Relaxed structures: InAlSb2

One point defect at a time was put into InAlSb2: Al vacancy; In vacancy; Al-on-In antisite. The perfect cell has 36 atoms. Its lattice was held, and the atoms relaxed.

A neutral In vacancy in InAlSb2 (P3m1), 36-atom cell, spin-polarized, relaxed in PBEsol (VASP):
{"group": "R3m", "cell": {"a": 13.411, "c": 22.083}, "sites": [["Al", "9b", 0.1054, 0.2109, 0.3318], ["Al", "9b", 0.1095, 0.5548, 0.3317], ["Al", "9b", 0.1099, 0.2199, 0.0029], ["In", "3a", 0, 0, 0.5016], ["In", "3a", 0, 0, 0.8337], ["In", "18c", 0.0029, 0.325, 0.1672], ["Sb", "3a", 0, 0, 0.2794], ["Sb", "3a", 0, 0, 0.6296], ["Sb", "3a", 0, 0, 0.9605], ["Sb", "9b", 0.0891, 0.1782, 0.1247], ["Sb", "9b", 0.1085, 0.5543, 0.4532], ["Sb", "9b", 0.1107, 0.5553, 0.121], ["Sb", "18c", 0.0027, 0.3354, 0.963]]}

A neutral Al-on-In antisite in InAlSb2 (P3m1), 36-atom cell, relaxed in PBEsol (VASP):
{"group": "R3m", "cell": {"a": 13.411, "c": 22.083}, "sites": [["Al", "3a", 0, 0, 0.1669], ["Al", "9b", 0.1105, 0.2209, 0.3318], ["Al", "9b", 0.1106, 0.2211, 0.001], ["Al", "9b", 0.1111, 0.2221, 0.6663], ["In", "3a", 0, 0, 0.5008], ["In", "3a", 0, 0, 0.8344], ["In", "18c", 0.0002, 0.3323, 0.1675], ["Sb", "3a", 0, 0, 0.29], ["Sb", "3a", 0, 0, 0.6287], ["Sb", "3a", 0, 0, 0.9621], ["Sb", "9b", 0.1067, 0.2134, 0.1228], ["Sb", "9b", 0.111, 0.222, 0.4534], ["Sb", "9b", 0.1111, 0.2221, 0.7873], ["Sb", "18c", 0.0002, 0.3329, 0.9624]]}
